Crystal record: GdAu4Ge2 (P42/mmc)

The starting structure is that of CeAu4Si2 (P-4m2), with Ce replaced by Gd, and Si replaced by Ge.

Method
VASP relaxed the atoms and the lattice in PBE+U, with PBE PAW potentials (Ge_d, Gd, Au), a 520 eV cutoff, Gaussian smearing of 0.1 eV, U = 6 eV on Gd f and 6×6×1 k-points along the computed cell's own vectors. The spins are collinear and spin–orbit coupling is left out, so no moment has an orbital part. An atom's moment is the part within a sphere round it, so the atoms' moments needn't add up to the cell's. In a test, a search of spin orders like the one below ended with antiparallel spins for three in four known antiferromagnets, and with parallel ones for seven in eight ferromagnets.

Computing times, on virtual CPUs of a shared server
Method | k-points | Work | Runs | Total CPU time
PBE+U (VASP) | 6×6×1 | 1 cell of 28 atoms, relaxed | 4 | 17 h
A total includes any relaxation, mostly from another method's geometry, and further runs for band edges, spin states, other properties or references, whose cells and meshes can differ.

A machine-learned potential finds that the relaxed structure, once disturbed, distorts and gains about 14 meV per atom or more. The PBE+U formation energy is against the pure elements, each relaxed by the same method, and has no fitted corrections. In a test on known compounds, such values lay typically 0.05 eV per atom from measured enthalpies, and over 0.18 in one case of ten. It doesn't show whether the crystal is stable against other compounds.

Results
Property | Method and value
Net spin moment of the 28-atom cell | PBE+U gives 28.47 μB
Formation energy | PBE+U gives −0.347 eV/atom
Volume | PBE+U gives 19.93 Å³ per atom

In PBE+U the state given has parallel spins, and no gap or one of under 0.1 eV. Its spins started with sizes of 7 μB on Gd. The crystal was first relaxed from a start with parallel spins, and one other pattern of signs was then tried at that geometry. The first state is the one given. The other had antiparallel spins that cancel, and lay within 1 meV per atom of Gd of it, above or below. So small a difference leaves the true order open. The relaxation kept the symmetry of the atoms and their starting spins. Any distortions of under 0.02 Å were then averaged out. The crystal started in the space group P-4m2 and ended in P42/mmc.

Structure
The crystal is tetragonal (P42/mmc). Its 28-atom cell in fractional coordinates:
a, b, c = 4.459, 4.459, 28.063 Å; α, β, γ = 90°, 90°, 90°
Ge 0 0 0.9566
Ge 0 0 0.4566
Ge 0.5 0 0.7936
Ge 0.5 0 0.7064
Ge 0 0.5 0.2064
Ge 0 0.5 0.2936
Ge 0 0 0.0434
Ge 0 0 0.5434
Gd 0 0.5 0.75
Gd 0.5 0 0.25
Gd 0.5 0.5 0
Gd 0.5 0.5 0.5
Au 0.5 0 0.0893
Au 0.5 0.5 0.661
Au 0.5 0.5 0.839
Au 0 0.5 0.0881
Au 0.5 0 0.9119
Au 0 0 0.6614
Au 0 0.5 0.4119
Au 0.5 0.5 0.339
Au 0.5 0 0.4107
Au 0 0 0.3386
Au 0 0 0.1614
Au 0.5 0 0.5881
Au 0 0 0.8386
Au 0.5 0.5 0.161
Au 0 0.5 0.5893
Au 0 0.5 0.9107

Spin moments in μB, in the same order of atoms:
PBE+U: −0.01 −0.01 −0.02 −0.02 −0.02 −0.02 −0.01 −0.01 6.91 6.91 6.91 6.91 −0.01 −0.01 −0.01 −0.01 −0.01 −0.01 −0.01 −0.01 −0.01 −0.01 −0.01 −0.01 −0.01 −0.01 −0.01 −0.01